Crystal record: Co2PtFe4 (I4mm)

Co2PtFe4 was derived from Co2PtNi4 (Imm2; itself made from Ni by substitution) by replacing Ni by Fe.

Structure relaxed by PBEsol in a DFT program. Also run on that structure: the hybrid HSE06. Relaxed separately: the machine-learned potential SevenNet-l3i5 and r2SCAN.

Computing times, on virtual CPUs of a shared AMD EPYC server
Method | k-points | One run
PBEsol | 14×14×14 | 5.6 min on 2 CPUs
r2SCAN | 14×14×14 | 2.2 min on 4 CPUs
HSE06 | 11×11×11 | 2.5 min on 16 CPUs
SevenNet-l3i5 | n/a | under 1 s on 1 CPU
PBEsol+DMFT (w2dynamics) | 12×12×12 | not given
One run is the wall time to compute the 7-atom cell from scratch, at fixed geometry with those k-points, plus any analysis of its bands, orbitals and charges, which differs between methods. DMFT's k-points and times are for primitive cells, which can have fewer atoms, and one run covers its bands and all the iterations of its loop.

The cell's proportions changed by 50% as it relaxed. HSE06 tends to make a metal's bands too wide and its moments too large, so a GGA is often nearer to measurement. The density of states is a broadened average over interpolated bands, and can be 20% or more from the value at the Fermi level itself. Bulk Co2PtFe4 was computed with parallel spins. At its relaxed geometry under PBEsol, one antiparallel start ends within 15 meV per magnetic atom, so the true order is left open.

Tetragonal, I4mm (No. 107), with a = 2.780 Å, c = 21.065 Å
Co 2a (0, 0, 0.1557), 2a (0, 0, 0.4214)
Fe 2a (0, 0, 0.9892), 2a (0, 0, 0.7196), 2a (0, 0, 0.2876), 2a (0, 0, 0.8543)
Pt 2a (0, 0, 0.5722)

At 0 K, SevenNet-l3i5 finds it unstable, with imaginary vibration in a supercell of 28 atoms (down to 55i cm⁻¹).

Formation energy (eV/atom): PBEsol gives −0.025, SevenNet-l3i5 gives −0.070, r2SCAN gives −0.161
Spin moment per atom (μB): PBEsol gives 1.99, HSE06 gives 2.31, r2SCAN gives 2.21
Volume per atom (Å³): PBEsol gives 11.63, SevenNet-l3i5 gives 12.30, r2SCAN gives 12.15
Bulk modulus (GPa): SevenNet-l3i5 gives 269
Density of states at E_F (states/eV per atom): PBEsol gives 0.90, HSE06 gives 0.29, r2SCAN gives 0.56

It has no band gap in PBEsol, and the states at the Fermi level are mainly Fe d and Co d. It has none in HSE06 either. Dynamical mean-field theory (PBEsol+DMFT in w2dynamics; U = 7.3 eV and J = 0.88 eV on Co d; U = 6.6 eV and J = 0.82 eV on Fe d) describes the paramagnet at 600 K. Such results depend on U and J. The paramagnet is a bad metal, in which d electrons of Fe scatter too strongly to form quasiparticles, so it has no mass enhancement. It has unscreened d moments of up to 2.4 μB.